Computed properties of Pt6In2SnSb (P-6m2)

This crystal was modelled from Ni6In2SnSb (P-6m2; itself made from Ni3InSb by substitution) by replacing Ni by Pd, then replacing Pd by Pt.

Structure relaxed by r2SCAN in the program VASP. Also run on that structure: the hybrid HSE06 (VASP). Relaxed separately: PBEsol (VASP) and the machine-learned potential SevenNet-0.

Computing times, on virtual CPUs of a shared Intel Xeon server
Method | k-points | One run
r2SCAN (VASP) | 9×9×3 | not given
r2SCAN (GPAW) | 9×9×3 | 3.1 min on 8 CPUs
PBEsol (VASP) | 9×9×3 | not given
HSE06 (VASP) | 10×10×4 | not given
SevenNet-0 | n/a | under 1 s on 1 CPU
One run is the wall time to compute the 10-atom cell from scratch, at fixed geometry with those k-points, plus any analysis of its bands, orbitals and charges, which differs between methods. HSE06 (VASP) takes its exact exchange from every second k-point along each axis.

A machine-learned potential finds that this structure, once disturbed, distorts and gains at least 9 meV per atom. HSE06 tends to make a metal's bands too wide and its moments too large, so a GGA is often nearer to measurement. The density of states is a broadened average over interpolated bands, and can be 20% or more from the value at the Fermi level itself.

{"space_group": "P-6m2 (No. 187)", "abc_angstrom": [4.452, 4.452, 11.137], "angles": [90, 90, 120], "sites": [["Pt", "2g", 0, 0, 0.1292], ["Pt", "1e", 0.6667, 0.3333, 0], ["Pt", "2g", 0, 0, 0.3719], ["Pt", "1f", 0.6667, 0.3333, 0.5], ["In", "2i", 0.6667, 0.3333, 0.2512], ["Sn", "1d", 0.3333, 0.6667, 0.5], ["Sb", "1c", 0.3333, 0.6667, 0]]}

At 0 K, SevenNet-0 finds it unstable, with imaginary vibration at the zone centre (down to 56i cm⁻¹).

Property | Method and value
Formation energy (eV/atom) | r2SCAN gives −0.356, PBEsol gives −0.308, SevenNet-0 gives −0.379
Volume per atom (Å³) | r2SCAN gives 19.12, PBEsol gives 18.81, SevenNet-0 gives 19.67
Density of states at E_F (states/eV per atom) | r2SCAN gives 0.42, HSE06 gives 0.32, PBEsol gives 0.45

It has no band gap in r2SCAN, and the states at the Fermi level are mainly Pt d. It has none in HSE06 either.